Relaxed structures from a DFT study of Mg on Ti's site in TiO2 (I41/amd)

They can include metastable forms and reference structures, such as a clean host or a free molecule. Learned potentials proposed many of the starting structures, and made any amorphous part.

A periodic cell (MgO48Ti23, charge -2), relaxed in r2SCAN:
72
Lattice="0 0 9.58 -7.5551 7.5551 0 -9.4438 -1.8888 4.79" pbc="T T T"
Ti -3.747 2.828 1.223
Ti -7.558 6.644 1.172
O -5.677 2.839 1.616
O -9.449 6.603 1.598
O -7.562 2.847 3.184
O -3.808 2.831 3.218
O -11.336 6.614 3.185
O -7.551 6.633 3.183
Ti -5.671 -0.937 3.594
Ti -9.441 2.788 3.616
Ti -5.667 2.829 3.591
Ti -9.441 6.606 3.597
O -9.436 0.942 3.879
O -5.681 0.94 4.003
O -1.909 0.953 3.999
O -13.215 4.72 4
O -5.673 4.727 4
O -9.436 4.751 3.969
O -9.452 -1.003 5.537
O -9.456 2.89 5.538
O -5.663 -0.947 5.582
O -13.242 2.838 5.58
O -5.666 2.838 5.587
O -9.456 6.623 5.568
Mg -9.446 0.944 5.987
Ti -5.7 0.947 6.017
Ti -1.892 0.942 5.989
Ti -13.221 4.721 5.987
Ti -9.439 4.688 5.959
Ti -5.665 4.725 5.985
O -7.499 0.949 6.438
O -11.392 0.953 6.437
O -3.767 0.953 6.408
O -15.106 4.72 6.395
O -11.337 4.743 6.394
O -7.552 4.747 6.387
O -5.632 0.932 8.007
O -1.877 0.915 7.976
O -13.219 4.711 7.975
O -9.444 4.685 7.972
O -5.66 4.695 7.972
O -9.444 0.937 8.098
Ti -11.299 0.938 8.356
Ti -7.6 0.949 8.357
Ti -3.781 0.946 8.381
Ti -15.116 4.73 8.383
Ti -11.325 4.715 8.382
Ti -7.559 4.722 8.384
O -7.521 -0.95 8.793
O -11.346 2.838 8.793
O -7.522 2.823 8.788
O -3.742 2.835 8.795
O -11.307 6.604 8.791
O -7.538 6.578 8.758
O -11.353 0.949 10.398
O -7.548 0.942 10.396
O -3.795 0.94 10.378
O -15.106 4.722 10.369
O -11.353 4.725 10.367
O -7.559 4.712 10.358
Ti -7.57 -0.926 10.778
Ti -11.318 2.816 10.776
Ti -7.553 2.837 10.777
Ti -11.333 6.607 10.778
O -9.44 -0.953 11.156
O -5.664 -0.943 11.188
O -13.224 2.85 11.186
O -9.449 2.854 11.159
O -7.547 -0.973 12.762
O -11.337 2.847 12.764
Ti -9.448 -0.911 13.196
Ti -13.217 2.826 13.173

A periodic cell (MgO48Ti23), relaxed in r2SCAN:
72
Lattice="0 0 9.58 -7.5551 7.5551 0 -9.4438 -1.8888 4.79" pbc="T T T"
Ti -3.748 2.839 1.239
Ti -7.546 6.397 1.204
O -5.689 2.831 1.642
O -9.397 6.753 1.558
O -7.602 2.718 3.226
O -3.822 2.81 3.236
O -11.314 6.633 3.157
O -7.546 6.639 3.175
Ti -5.652 -0.951 3.579
Ti -5.666 2.804 3.604
Ti -9.444 3.058 3.618
Ti -9.436 6.755 3.554
O -9.418 4.818 3.878
O -5.708 0.915 4.002
O -1.916 1 3.975
O -13.136 4.714 4
O -5.717 4.707 3.99
O -9.381 0.555 4.199
O -9.503 -0.557 5.234
O -9.452 2.971 5.483
O -9.451 6.636 5.524
O -5.69 -0.951 5.572
O -13.3 2.843 5.584
O -5.665 2.832 5.593
Ti -5.725 0.927 6.013
Ti -1.954 0.986 5.976
Ti -13.222 4.725 5.974
Ti -5.635 4.693 5.982
Ti -9.458 4.779 6.006
Mg -9.458 1.179 6.17
O -3.799 0.965 6.379
O -15.134 4.787 6.362
O -11.336 4.766 6.395
O -7.545 4.752 6.421
O -7.52 0.997 6.472
O -11.4 1.07 6.474
O -1.891 0.829 7.903
O -5.634 0.923 8.011
O -13.227 4.686 7.958
O -9.444 4.698 7.961
O -5.659 4.693 7.988
O -9.448 0.969 8.164
Ti -7.587 0.907 8.362
Ti -11.323 1.01 8.376
Ti -3.793 0.966 8.378
Ti -7.535 4.622 8.352
Ti -15.113 4.702 8.366
Ti -11.347 4.741 8.395
O -7.507 -0.969 8.766
O -7.521 2.814 8.834
O -3.717 2.834 8.793
O -11.365 2.866 8.821
O -11.33 6.608 8.787
O -7.547 6.526 8.866
O -15.094 4.693 10.341
O -7.525 0.895 10.407
O -11.377 0.965 10.412
O -3.78 0.964 10.367
O -11.28 4.742 10.388
O -7.586 4.654 10.463
Ti -7.499 -0.997 10.74
Ti -7.551 2.695 10.836
Ti -11.309 2.836 10.799
Ti -11.309 6.633 10.759
O -9.431 -0.949 11.077
O -5.632 -0.936 11.158
O -9.448 2.809 11.181
O -13.217 2.873 11.206
O -7.521 -1.122 12.696
O -11.306 2.784 12.792
Ti -9.434 -1.156 12.975
Ti -13.204 2.821 13.19

A periodic cell (MgO48Ti23, charge +2), relaxed in r2SCAN:
72
Lattice="0 0 9.58 -7.5551 7.5551 0 -9.4438 -1.8888 4.79" pbc="T T T"
Ti -3.776 2.788 1.22
Ti -7.504 6.532 1.235
O -5.689 2.898 1.638
O -9.396 6.819 1.573
O -7.573 2.804 3.208
O -3.789 2.842 3.231
O -11.309 6.638 3.156
O -7.535 6.66 3.207
Ti -5.664 -0.935 3.465
Ti -9.46 2.86 3.625
Ti -5.676 2.867 3.562
Ti -9.421 6.644 3.601
O -9.509 0.923 3.933
O -9.437 4.772 3.948
O -5.621 0.909 4.012
O -1.836 1 3.993
O -5.677 4.708 4.056
O -13.162 4.809 4.102
O -9.404 2.926 5.549
O -9.436 6.659 5.55
O -8.778 -0.897 5.632
O -13.149 2.804 5.592
O -5.828 2.829 5.622
O -6.265 -0.888 5.686
Mg -9.579 1.037 5.928
Ti -1.841 0.978 5.933
Ti -5.505 1.065 5.943
Ti -13.23 4.572 6.03
Ti -9.459 4.737 5.968
Ti -5.695 4.741 6.048
O -7.557 -0.344 6.196
O -3.777 0.912 6.326
O -11.412 0.822 6.421
O -7.57 4.809 6.438
O -11.367 4.872 6.383
O -15.095 4.508 6.455
O -5.854 0.973 7.783
O -9.31 0.991 7.902
O -1.94 0.967 7.961
O -13.22 4.704 8.005
O -9.459 4.747 7.969
O -5.681 4.829 8.023
Ti -11.304 0.977 8.325
Ti -3.773 0.959 8.378
Ti -15.098 4.697 8.414
Ti -11.33 4.75 8.383
Ti -7.592 4.785 8.392
Ti -7.623 0.976 8.572
O -7.508 -0.959 8.848
O -11.306 2.853 8.773
O -7.524 2.896 8.836
O -3.848 2.851 8.764
O -11.369 6.646 8.766
O -7.632 6.717 8.897
O -3.897 0.952 10.318
O -11.34 0.971 10.37
O -7.583 0.961 10.432
O -15.121 4.707 10.41
O -7.633 4.75 10.421
O -11.297 4.759 10.368
Ti -7.52 -1.001 10.76
Ti -11.323 2.833 10.767
Ti -7.588 2.869 10.821
Ti -11.243 6.614 10.762
O -9.439 -0.917 11.168
O -5.649 -0.949 11.164
O -13.241 2.825 11.198
O -9.46 2.857 11.182
O -7.544 -0.964 12.725
O -11.35 2.872 12.765
Ti -9.424 -0.846 13.066
Ti -13.211 2.838 13.156

A periodic cell (MgO48Ti23, charge +4, atomic moments summing to 1.7 μB), relaxed in r2SCAN:
72
Lattice="0 0 9.58 -7.5551 7.5551 0 -9.4438 -1.8888 4.79" pbc="T T T"
Ti -3.807 2.836 1.216
Ti -7.722 6.372 1.232
O -5.717 2.83 1.641
O -9.451 6.749 1.553
O -7.469 6.524 3.124
O -11.306 6.638 3.142
O -7.617 2.764 3.195
O -3.839 2.814 3.259
Ti -5.633 -0.963 3.571
Ti -9.503 2.823 3.644
Ti -5.721 2.796 3.598
Ti -9.472 6.638 3.611
O -9.445 4.752 3.933
O -5.701 0.918 3.99
O -1.755 0.99 3.954
O -13.206 4.715 3.975
O -9.516 0.824 4.083
O -5.689 4.675 4.059
O -9.289 2.954 5.533
O -9.512 6.659 5.522
O -5.497 -0.961 5.553
O -5.912 2.765 5.625
O -13.368 2.855 5.6
O -8.218 -0.945 5.759
Ti -5.511 0.903 5.943
Ti -1.88 0.996 5.918
Ti -13.027 4.704 5.939
Ti -9.387 4.752 5.934
Mg -9.587 1.17 6.037
Ti -5.669 4.592 6.022
O -15.235 5.416 6.212
O -7.711 0.199 6.27
O -3.772 1.047 6.338
O -11.288 4.651 6.373
O -7.561 4.918 6.43
O -11.43 0.9 6.455
O -13.335 4.67 7.847
O -1.941 0.893 7.923
O -5.765 0.982 7.854
O -5.724 4.677 8.024
O -9.468 4.784 7.992
O -9.343 1.117 8.05
Ti -7.595 4.814 8.341
Ti -11.435 0.984 8.359
Ti -3.791 0.971 8.39
Ti -11.341 4.72 8.404
Ti -7.532 0.902 8.562
Ti -15.102 4.684 8.562
O -7.639 2.849 8.699
O -11.44 6.617 8.745
O -7.586 -0.968 8.838
O -3.793 2.836 8.809
O -11.352 2.851 8.777
O -7.59 6.765 8.966
O -3.857 0.948 10.329
O -7.512 0.939 10.414
O -11.365 0.969 10.373
O -15.072 4.691 10.421
O -11.352 4.735 10.353
O -7.544 4.663 10.386
Ti -11.369 6.626 10.727
Ti -7.499 -1.001 10.832
Ti -11.346 2.826 10.797
Ti -7.603 2.785 10.884
O -9.442 -0.883 11.139
O -5.656 -0.934 11.169
O -13.268 2.78 11.202
O -9.478 2.828 11.181
O -7.545 -0.998 12.749
O -11.36 2.81 12.784
Ti -9.492 -0.86 12.997
Ti -13.259 2.823 13.183

A periodic cell (MgO48Ti23, charge +1, atomic moments summing to 0.9 μB), relaxed in r2SCAN:
72
Lattice="0 0 9.58 -7.5551 7.5551 0 -9.4438 -1.8888 4.79" pbc="T T T"
Ti -3.753 2.846 1.246
Ti -7.542 6.345 1.251
O -5.693 2.812 1.649
O -9.376 6.804 1.555
O -7.607 2.686 3.232
O -3.82 2.825 3.241
O -11.308 6.644 3.155
O -7.542 6.627 3.192
Ti -5.63 -0.944 3.593
Ti -5.674 2.799 3.61
Ti -9.444 3.101 3.59
Ti -9.433 6.767 3.561
O -9.41 4.849 3.866
O -5.698 0.916 4.016
O -1.926 1.01 3.993
O -13.153 4.721 4.001
O -5.729 4.696 3.995
O -9.418 0.577 4.119
O -9.467 -0.323 5.124
O -9.441 2.994 5.458
O -9.492 6.643 5.528
O -5.676 -0.948 5.578
O -13.299 2.846 5.594
O -5.68 2.825 5.604
Ti -5.738 0.928 6.024
Ti -1.993 1 5.973
Ti -13.219 4.728 5.979
Ti -5.636 4.686 5.993
Ti -9.46 4.797 6.004
Mg -9.462 1.302 6.279
O -3.805 0.959 6.395
O -15.145 4.811 6.364
O -11.337 4.755 6.399
O -7.546 4.773 6.43
O -11.387 1.041 6.481
O -7.546 0.959 6.475
O -1.865 0.904 7.924
O -5.647 0.938 8.017
O -13.227 4.686 7.96
O -9.44 4.695 7.959
O -5.661 4.699 7.996
O -9.454 0.98 8.205
Ti -7.599 0.893 8.386
Ti -11.344 1.015 8.4
Ti -3.811 0.976 8.391
Ti -7.534 4.607 8.357
Ti -15.099 4.685 8.379
Ti -11.344 4.745 8.394
O -7.494 -0.981 8.777
O -7.517 2.806 8.835
O -3.726 2.84 8.806
O -11.375 2.873 8.831
O -11.312 6.619 8.784
O -7.55 6.539 8.89
O -15.048 4.681 10.346
O -7.556 0.874 10.418
O -11.36 0.966 10.43
O -3.793 0.967 10.369
O -11.266 4.75 10.391
O -7.584 4.621 10.467
Ti -7.448 -1.009 10.73
Ti -7.553 2.672 10.844
Ti -11.314 2.846 10.806
Ti -11.283 6.638 10.756
O -9.433 -1.085 11.023
O -5.62 -0.949 11.17
O -9.448 2.817 11.18
O -13.214 2.857 11.216
O -7.541 -1.046 12.716
Ti -9.431 -1.258 12.841
O -11.301 2.781 12.804
Ti -13.205 2.825 13.196

A periodic cell (MgO48Ti23, charge +3, atomic moments summing to 0.9 μB), relaxed in r2SCAN:
72
Lattice="0 0 9.58 -7.5551 7.5551 0 -9.4438 -1.8888 4.79" pbc="T T T"
Ti -3.813 2.845 1.212
Ti -7.721 6.416 1.231
O -9.46 6.777 1.561
O -5.714 2.827 1.651
O -11.315 6.629 3.135
O -7.487 6.56 3.142
O -7.603 2.769 3.201
O -3.819 2.814 3.246
Ti -5.639 -0.953 3.569
Ti -9.478 2.815 3.642
Ti -5.705 2.808 3.598
Ti -9.477 6.622 3.615
O -9.444 4.74 3.943
O -5.712 0.922 3.994
O -1.823 0.968 3.965
O -13.179 4.724 3.977
O -5.69 4.69 4.05
O -9.505 0.807 4.081
O -5.489 -0.954 5.55
O -9.286 2.932 5.54
O -9.507 6.643 5.534
O -5.897 2.778 5.627
O -13.38 2.867 5.595
O -8.197 -0.976 5.732
Ti -1.895 0.988 5.92
Ti -13.034 4.714 5.947
Ti -5.53 0.912 5.958
Mg -9.588 1.143 6.021
Ti -5.663 4.62 6.019
Ti -9.377 4.737 5.956
O -15.214 5.376 6.219
O -7.729 0.169 6.279
O -3.785 1.051 6.337
O -11.434 0.91 6.424
O -11.286 4.639 6.374
O -7.554 4.863 6.455
O -5.803 0.981 7.846
O -1.961 0.91 7.921
O -13.33 4.668 7.853
O -9.366 1.033 7.983
O -9.461 4.79 7.994
O -5.698 4.761 8.008
Ti -11.377 0.963 8.338
Ti -3.829 0.975 8.38
Ti -11.327 4.713 8.397
Ti -7.567 4.732 8.389
Ti -7.618 0.948 8.555
Ti -15.109 4.709 8.551
O -11.451 6.62 8.742
O -7.545 -0.954 8.848
O -11.347 2.845 8.778
O -3.82 2.842 8.8
O -7.565 2.885 8.82
O -7.606 6.781 8.973
O -3.871 0.955 10.32
O -11.339 4.736 10.35
O -7.58 0.939 10.422
O -11.33 0.961 10.361
O -15.084 4.699 10.412
O -7.531 4.703 10.439
Ti -11.37 6.63 10.718
Ti -7.505 -0.989 10.816
Ti -11.33 2.819 10.788
Ti -7.593 2.794 10.854
O -9.455 -0.922 11.127
O -5.66 -0.928 11.164
O -13.252 2.776 11.192
O -9.471 2.847 11.19
O -7.545 -1.001 12.74
O -11.35 2.798 12.781
Ti -9.493 -0.878 12.983
Ti -13.248 2.834 13.176

A periodic cell (MgO48Ti23, charge +1, atomic moments summing to 0.9 μB), relaxed in r2SCAN:
72
Lattice="0 0 9.58 -7.5551 7.5551 0 -9.4438 -1.8888 4.79" pbc="T T T"
Ti -3.794 2.839 1.214
Ti -7.513 6.495 1.26
O -5.693 2.873 1.634
O -9.406 6.782 1.582
O -7.578 2.834 3.191
O -3.798 2.85 3.234
O -11.313 6.646 3.159
O -7.528 6.62 3.214
Ti -5.646 -0.956 3.581
Ti -5.688 2.841 3.585
Ti -9.455 2.863 3.605
Ti -9.43 6.641 3.589
O -9.503 0.936 3.938
O -5.664 0.943 3.967
O -1.828 0.992 3.995
O -13.192 4.724 4.001
O -5.67 4.713 4.043
O -9.459 4.777 3.951
O -9.34 2.95 5.532
O -5.664 -0.944 5.565
O -13.184 2.827 5.573
O -5.856 2.796 5.604
O -9.466 6.665 5.553
O -9.003 -0.884 5.705
Ti -5.486 0.939 5.925
Ti -1.833 0.983 5.941
Mg -9.611 1.125 5.938
Ti -13.194 4.7 5.99
Ti -5.682 4.678 6.019
Ti -9.436 4.75 5.971
O -7.986 -0.154 6.21
O -11.424 0.859 6.426
O -3.754 1.011 6.35
O -15.075 4.637 6.426
O -11.321 4.742 6.397
O -7.559 4.841 6.44
O -5.89 0.935 7.755
O -9.362 1.046 7.945
O -1.936 0.954 7.977
O -13.206 4.721 7.983
O -9.44 4.767 7.985
O -5.681 4.778 8.005
Ti -11.328 0.978 8.336
Ti -3.782 0.963 8.382
Ti -15.071 4.703 8.407
Ti -11.318 4.74 8.388
Ti -7.568 4.784 8.396
Ti -7.647 0.948 8.563
O -3.863 2.83 8.775
O -11.326 2.856 8.784
O -7.531 2.882 8.827
O -11.385 6.644 8.762
O -7.542 -0.967 8.858
O -7.595 6.723 8.918
O -3.872 0.956 10.325
O -7.582 0.945 10.425
O -11.299 0.97 10.372
O -15.078 4.693 10.409
O -7.589 4.729 10.418
O -11.304 4.754 10.373
Ti -7.479 -1.033 10.795
Ti -11.329 2.836 10.778
Ti -7.576 2.84 10.807
Ti -11.288 6.627 10.766
O -9.43 -0.934 11.183
O -5.645 -0.945 11.179
O -13.24 2.779 11.182
O -9.455 2.866 11.173
O -7.541 -0.968 12.772
O -11.347 2.842 12.76
Ti -9.44 -0.836 13.067
Ti -13.223 2.834 13.166

A periodic cell (MgO48Ti23), relaxed in r2SCAN:
72
Lattice="0 0 9.58 -7.5551 7.5551 0 -9.4438 -1.8888 4.79" pbc="T T T"
Ti -3.694 2.862 1.216
Ti -7.566 6.591 1.211
O -5.626 2.864 1.599
O -9.457 6.596 1.641
O -7.522 2.739 3.14
O -3.767 2.833 3.198
O -7.601 6.503 3.23
O -11.309 6.552 3.243
Ti -9.403 2.568 3.369
Ti -5.676 -0.936 3.617
Ti -5.621 2.821 3.59
Ti -9.459 6.828 3.596
O -1.878 1.012 3.944
O -9.424 0.891 3.984
O -5.624 0.937 4.014
O -13.195 4.728 4.024
O -5.68 4.704 4.015
O -9.32 4.366 4.266
O -9.607 3.254 5.268
O -9.431 6.676 5.537
O -9.474 -1.055 5.568
O -5.73 -0.94 5.599
O -5.65 2.839 5.588
O -13.22 2.869 5.587
Mg -9.42 0.84 6.005
Ti -5.699 0.954 6.019
Ti -1.89 1.058 6.05
Ti -13.248 4.741 6.016
Ti -5.676 4.708 5.998
Ti -9.452 4.951 6.207
O -7.511 1.027 6.428
O -3.763 0.953 6.419
O -11.326 1.108 6.409
O -15.128 4.71 6.436
O -7.562 4.729 6.45
O -11.356 4.874 6.466
O -5.633 0.908 8.011
O -1.871 0.92 7.976
O -13.251 4.711 8.017
O -5.637 4.695 7.997
O -9.43 0.968 8.081
O -9.45 4.732 8.068
Ti -11.271 1.068 8.326
Ti -7.586 0.916 8.352
Ti -3.796 0.978 8.399
Ti -15.156 4.703 8.417
Ti -7.497 4.67 8.428
Ti -11.406 4.785 8.432
O -7.579 -0.969 8.79
O -7.487 2.805 8.78
O -3.725 2.85 8.8
O -11.348 2.889 8.787
O -11.318 6.636 8.838
O -7.527 6.552 8.778
O -7.499 0.917 10.379
O -11.376 0.974 10.369
O -3.737 0.967 10.407
O -15.129 4.712 10.389
O -11.355 4.745 10.406
O -7.564 4.682 10.383
Ti -7.456 2.796 10.748
Ti -7.563 -0.941 10.788
Ti -11.376 2.872 10.773
Ti -11.336 6.644 10.813
O -9.432 2.765 11.082
O -9.437 -0.922 11.184
O -5.654 -0.927 11.219
O -13.237 2.868 11.18
O -11.324 2.832 12.712
O -7.549 -0.985 12.777
Ti -9.43 -1.022 13.224
Ti -13.195 2.856 13.188

A periodic cell (MgO48Ti23), relaxed in r2SCAN:
72
Lattice="0 0 9.58 -7.5551 7.5551 0 -9.4438 -1.8888 4.79" pbc="T T T"
Ti -3.795 2.818 1.213
Ti -7.444 6.597 1.24
O -5.711 2.859 1.62
O -9.377 6.82 1.577
O -11.3 6.621 3.138
O -7.592 2.813 3.171
O -3.842 2.827 3.228
O -7.515 6.636 3.21
Ti -5.624 -0.992 3.552
Ti -5.711 2.8 3.601
Ti -9.453 2.864 3.61
Ti -9.408 6.657 3.583
O -9.556 0.962 3.929
O -5.693 0.904 3.974
O -1.879 0.981 4.011
O -13.231 4.698 3.98
O -5.682 4.69 4.045
O -9.442 4.784 3.955
O -5.537 -1.016 5.534
O -9.342 2.938 5.535
O -13.182 2.808 5.561
O -5.874 2.765 5.606
O -9.468 6.654 5.562
O -8.753 -0.75 5.718
Ti -5.656 0.831 5.942
Ti -1.896 0.962 6.001
Mg -9.579 1.08 5.989
Ti -5.699 4.647 6.011
Ti -13.169 4.668 5.987
Ti -9.43 4.739 5.97
O -7.748 0.24 6.276
O -3.836 0.954 6.347
O -11.439 0.855 6.44
O -15.041 4.596 6.439
O -11.306 4.678 6.413
O -7.563 4.839 6.445
O -5.833 0.973 7.834
O -1.947 0.952 7.963
O -9.464 1.053 8.049
O -13.198 4.729 7.992
O -9.436 4.787 8.001
O -5.694 4.758 8.007
Ti -3.84 0.963 8.341
Ti -11.362 0.956 8.365
Ti -15.061 4.681 8.422
Ti -11.313 4.732 8.405
Ti -7.574 4.783 8.421
Ti -7.697 0.902 8.459
O -7.555 -0.98 8.823
O -3.843 2.824 8.763
O -11.375 2.852 8.802
O -7.566 2.89 8.798
O -11.373 6.638 8.757
O -7.583 6.774 8.928
O -3.891 0.952 10.32
O -7.582 0.941 10.357
O -11.358 0.957 10.399
O -15.09 4.693 10.403
O -11.285 4.757 10.378
O -7.569 4.778 10.419
Ti -7.493 -1.01 10.777
Ti -11.328 2.828 10.778
Ti -7.573 2.837 10.763
Ti -11.26 6.642 10.753
O -5.64 -0.959 11.152
O -9.442 -0.919 11.198
O -13.257 2.782 11.177
O -9.457 2.859 11.156
O -7.522 -0.944 12.735
O -11.351 2.872 12.752
Ti -9.4 -0.803 13.096
Ti -13.232 2.814 13.15

A periodic cell (MgO96Ti47, charge -2), relaxed in r2SCAN:
144
Lattice="0 -7.5551 9.58 0 7.5551 9.58 -11.3326 -7.5551 0" pbc="T T T"
O -3.781 -2.833 0.79
Ti -11.33 -8.466 1.169
Ti -7.591 -4.722 1.228
O -5.651 -4.72 1.618
O -1.892 -0.957 1.606
O -11.33 -8.489 3.184
O -7.527 -4.725 3.213
O -3.764 -4.723 3.194
O -3.777 -0.944 3.188
Ti -9.449 -8.494 3.591
Ti -9.488 -4.72 3.557
Ti -5.672 -4.721 3.591
Ti -5.664 -0.944 3.596
Ti -1.879 -0.941 3.592
O -9.423 -6.614 4
O -5.651 -6.614 4.005
O -5.652 -2.83 4.005
O -1.883 -2.831 4
O -1.904 0.942 3.999
O -9.442 -8.498 5.582
O -9.426 -4.721 5.595
O -5.664 -4.722 5.591
O -1.889 -4.721 5.587
O -5.669 -0.944 5.587
O -1.894 -0.943 5.581
O -1.912 2.833 5.595
Ti -9.46 -10.384 5.994
Ti -9.444 -6.598 5.979
Ti -5.662 -6.609 5.992
Ti -9.445 -2.846 5.98
Ti -5.662 -2.836 5.991
Ti -1.875 -2.828 5.995
Ti -1.89 0.956 5.981
O -7.551 -6.615 6.394
O -3.778 -6.609 6.397
O -7.551 -2.825 6.394
O -3.778 -2.832 6.396
O -0.001 -2.819 6.381
O -3.784 0.939 6.394
O -0.001 0.951 6.381
O -0.002 4.717 6.38
O -9.442 -10.371 7.977
O -9.439 -6.605 7.971
O -5.664 -6.61 7.979
O -1.893 -6.629 7.977
O -9.439 -2.841 7.97
O -5.664 -2.836 7.979
O -1.894 -2.816 7.976
O -5.671 0.946 7.979
O -1.896 0.95 7.97
O -1.896 4.714 7.971
Ti -7.566 -10.393 8.389
Ti -7.56 -6.609 8.381
Ti -3.772 -6.604 8.389
Ti -0.004 -6.569 8.421
Ti -0.001 -2.876 8.421
Ti -7.559 -2.833 8.381
Ti -3.772 -2.837 8.389
Ti -3.779 0.947 8.381
Ti -0.003 0.938 8.382
Ti -7.566 0.952 8.39
Ti -0.003 4.729 8.382
O -11.331 -12.277 8.678
O -11.331 -8.477 8.762
O -7.551 -8.497 8.79
O -3.779 -8.502 8.79
O -11.331 -4.722 8.776
O -7.549 -4.722 8.789
O -3.766 -4.721 8.792
O -11.33 -0.966 8.761
O -7.551 -0.947 8.79
O -3.779 -0.941 8.79
O -3.781 2.834 8.789
O -0.002 -6.665 10.336
O -0.002 -2.779 10.337
O -7.542 -10.384 10.373
O -7.553 -6.61 10.37
O -3.791 -6.615 10.372
O -7.553 -2.833 10.37
O -3.79 -2.828 10.373
O -7.543 0.94 10.373
O -3.781 0.945 10.37
O -0.001 0.954 10.358
O -0.001 4.712 10.357
Ti -11.329 -8.534 10.749
Mg -11.331 -12.277 10.778
Ti -7.555 -8.502 10.78
Ti -3.771 -8.499 10.779
Ti -11.33 -4.722 10.764
Ti -7.546 -4.722 10.785
Ti -3.738 -4.723 10.805
Ti -7.555 -0.944 10.779
Ti -3.771 -0.946 10.779
Ti -3.781 2.832 10.786
O -9.389 -12.275 11.221
O -9.437 -8.486 11.186
O -5.664 -8.499 11.189
O -9.442 -4.72 11.187
O -5.678 -4.721 11.197
O -1.942 -4.721 11.22
O -9.437 -0.956 11.186
O -5.664 -0.943 11.19
O -1.892 -0.93 11.186
O -1.887 2.834 11.187
O -11.33 -8.511 12.765
O -7.551 -8.502 12.768
O -11.33 -4.723 12.767
O -7.564 -4.723 12.774
O -3.801 -4.723 12.792
O -7.551 -0.944 12.768
O -3.777 -0.947 12.768
O -11.331 -12.278 12.88
Ti -1.847 -4.724 13.138
Ti -9.449 -8.502 13.172
Ti -9.447 -4.721 13.176
Ti -5.657 -4.721 13.171
Ti -5.664 -0.944 13.176
Ti -1.879 -0.949 13.171
Ti -1.882 2.833 13.176
O -9.422 -10.386 13.579
O -9.443 -6.613 13.581
O -5.674 -6.614 13.584
O -9.443 -2.831 13.582
O -5.674 -2.83 13.584
O -1.904 -2.83 13.58
O -1.883 0.942 13.582
O -9.443 -8.5 15.161
O -9.449 -4.722 15.167
O -5.673 -4.722 15.171
O -5.669 -0.944 15.168
O -1.895 -0.945 15.162
Ti -9.46 -6.616 15.575
Ti -5.673 -6.609 15.571
Ti -5.673 -2.835 15.571
Ti -1.89 -2.846 15.559
Ti -1.875 0.939 15.573
O -7.558 -6.609 15.976
O -7.557 -2.833 15.977
O -3.784 -2.826 15.974
O -0.002 0.933 15.96
O -9.441 -6.629 17.556
O -5.671 -2.836 17.559
Ti -3.778 -2.833 17.961
O -7.565 -4.722 18.373
